Relaxed structures: Na2Ag3Cl5

Films of Na2Ag3Cl5 with (010) faces were cut to different thicknesses. Each has the bulk's composition, and bare surfaces. Indices refer to the conventional cell of the ordered crystal (C2/m). On the cubic axes of the simpler crystal in which Na and Ag aren't told apart, (010) is of the type {110}. The in-plane lattice was held at the bulk's, and all atoms relaxed.

The (010) surface of Na2Ag3Cl5 (C2/m), 3.9 Å film, relaxed in PBEsol:
20
Lattice="11.7142 -0.0027 0 -2.5296 9.0617 0 0 0 14.9629" pbc="T T F"
Cl 5.857 -0.001 6.101
Cl 9.679 1.306 6.112
Cl -0.495 7.753 6.112
Na 6.137 2.622 6.242
Cl 3.478 3.189 6.216
Cl 5.706 5.87 6.216
Na 3.047 6.437 6.242
Ag 3.11 0.831 6.3
Ag 6.074 8.228 6.3
Ag 0 0 6.522
Ag 4.592 4.53 8.441
Cl 1.114 1.34 8.747
Na 10.169 1.904 8.721
Ag 1.482 3.698 8.663
Ag 7.703 5.361 8.663
Na -0.985 7.155 8.721
Cl 8.071 7.719 8.747
Cl 6.627 3.221 8.851
Cl -1.265 4.531 8.862
Cl 2.557 5.838 8.851

The (010) surface of Na2Ag3Cl5 (C2/m), 5.9 Å film, relaxed in PBEsol:
30
Lattice="11.7142 -0.0027 0 -2.5296 9.0617 0 0 0 16.9257" pbc="T T F"
Ag 0 0 6.418
Cl 9.325 0.646 6.377
Cl -0.14 8.413 6.377
Cl -1.265 4.531 6.495
Na 6.019 2.02 6.568
Cl 3.502 2.967 6.575
Cl 5.682 6.092 6.575
Na 3.166 7.039 6.568
Ag 1.073 3.671 6.829
Ag 8.111 5.388 6.829
Cl 5.857 -0.001 8.463
Ag 3.143 0.809 8.463
Cl 0.592 1.726 8.463
Na 9.769 2.496 8.463
Cl 7.218 3.369 8.463
Ag 4.592 4.53 8.463
Cl 1.967 5.69 8.463
Na -0.585 6.563 8.463
Cl 8.592 7.333 8.463
Ag 6.041 8.25 8.463
Ag 1.073 3.671 10.097
Ag 8.111 5.388 10.097
Na 6.019 2.02 10.358
Cl 3.502 2.967 10.351
Cl -1.265 4.531 10.43
Cl 5.682 6.092 10.351
Na 3.166 7.039 10.358
Ag 0 0 10.508
Cl 9.325 0.646 10.548
Cl -0.14 8.413 10.548

The (010) surface of Na2Ag3Cl5 (C2/m), 7.9 Å film, relaxed in PBEsol:
40
Lattice="11.7142 -0.0027 0 -2.5296 9.0617 0 0 0 18.8886" pbc="T T F"
Cl 3.426 3.012 6.219
Cl 5.759 6.047 6.219
Cl 9.461 0.74 6.529
Na 6.01 2.182 6.53
Cl -1.265 4.531 6.53
Na 3.174 6.877 6.53
Cl -0.276 8.319 6.529
Ag 0 0 6.771
Ag 1.036 3.476 6.9
Ag 8.149 5.583 6.9
Cl 5.857 -0.001 8.047
Ag 3.183 0.957 8.128
Ag 4.592 4.53 8.125
Ag 6.002 8.102 8.128
Cl 7.198 3.594 8.427
Cl 1.987 5.465 8.427
Na 9.759 2.708 8.471
Na -0.575 6.351 8.471
Cl 0.61 1.905 8.964
Cl 8.575 7.154 8.964
Cl 3.982 2.624 9.924
Cl 5.202 6.435 9.924
Na 6.547 1.819 10.417
Na 2.637 7.24 10.417
Cl 9.109 0.933 10.462
Cl 0.076 8.126 10.462
Ag 0 0 10.764
Ag 1.409 3.572 10.761
Cl -1.265 4.531 10.842
Ag 7.775 5.487 10.761
Ag 3.557 1.054 11.989
Ag 5.628 8.005 11.989
Ag 4.592 4.53 12.118
Cl 5.857 -0.001 12.359
Na 10.296 2.345 12.359
Cl 6.846 3.786 12.359
Cl 2.339 5.273 12.359
Na -1.111 6.714 12.359
Cl 1.166 1.517 12.67
Cl 8.018 7.542 12.67
